Crystal record: TaAuAg (P4/nmm)

The starting structure is a calculated one from the Alexandria database (agm001037456).

The geometry is from r2SCAN (our DFT code, 500 eV cutoff) under symmetry constraints. Values from PBEsol (our DFT code) and the machine-learned potential PET-MAD-S 1.6 follow a separate relaxation.

Computing times, on virtual CPUs of a shared AMD EPYC server
Method | k-points | One run
r2SCAN (our DFT code) | 13×13×3 | 46 s on 1 CPU
r2SCAN (VASP) | 13×13×3 | not given
PBEsol (our DFT code) | 13×13×3 | 40 s on 1 CPU
r2SCAN+SOC (our DFT code) | 13×13×3 | 72 s on 2 CPUs
HSE06 (our DFT code) | 12×12×3 | 61 s on 6 CPUs
HISS (our DFT code) | 12×12×3 | 63 s on 6 CPUs
PET-MAD-S 1.6 | n/a | under 1 s on 1 CPU
One run is the wall time to compute the 6-atom cell from scratch, at fixed geometry with those k-points, plus any analysis of its bands, orbitals and charges, which differs between methods.

The density of states is a broadened average over interpolated bands, and can be 20% or more from the value at the Fermi level itself.

Formation energy (eV/atom): r2SCAN gives −0.095, PBEsol gives −0.102, PET-MAD-S 1.6 gives −0.073
Volume per atom (Å³): r2SCAN gives 17.44, PBEsol gives 16.99, PET-MAD-S 1.6 gives 17.65
Bulk modulus (GPa): PBEsol gives 167, PET-MAD-S 1.6 gives 128
Density of states at E_F (states/eV per atom): r2SCAN gives 0.34, PBEsol gives 0.36
Highest phonon at Γ (cm⁻¹): PBEsol gives 192, PET-MAD-S 1.6 gives 164

It has no band gap in r2SCAN. It has none in HSE06 or HISS either.

At 0 K, PET-MAD-S 1.6 finds no imaginary vibration in a supercell of 24 atoms.

{"space_group": "P4/nmm (No. 129, origin choice 1)", "abc_angstrom": [2.856, 2.856, 12.826], "angles": [90, 90, 90], "sites": [["Ag", "2c", 0.5, 0, 0.4177], ["Ta", "2c", 0.5, 0, 0.0866], ["Au", "2c", 0, 0.5, 0.2492]]}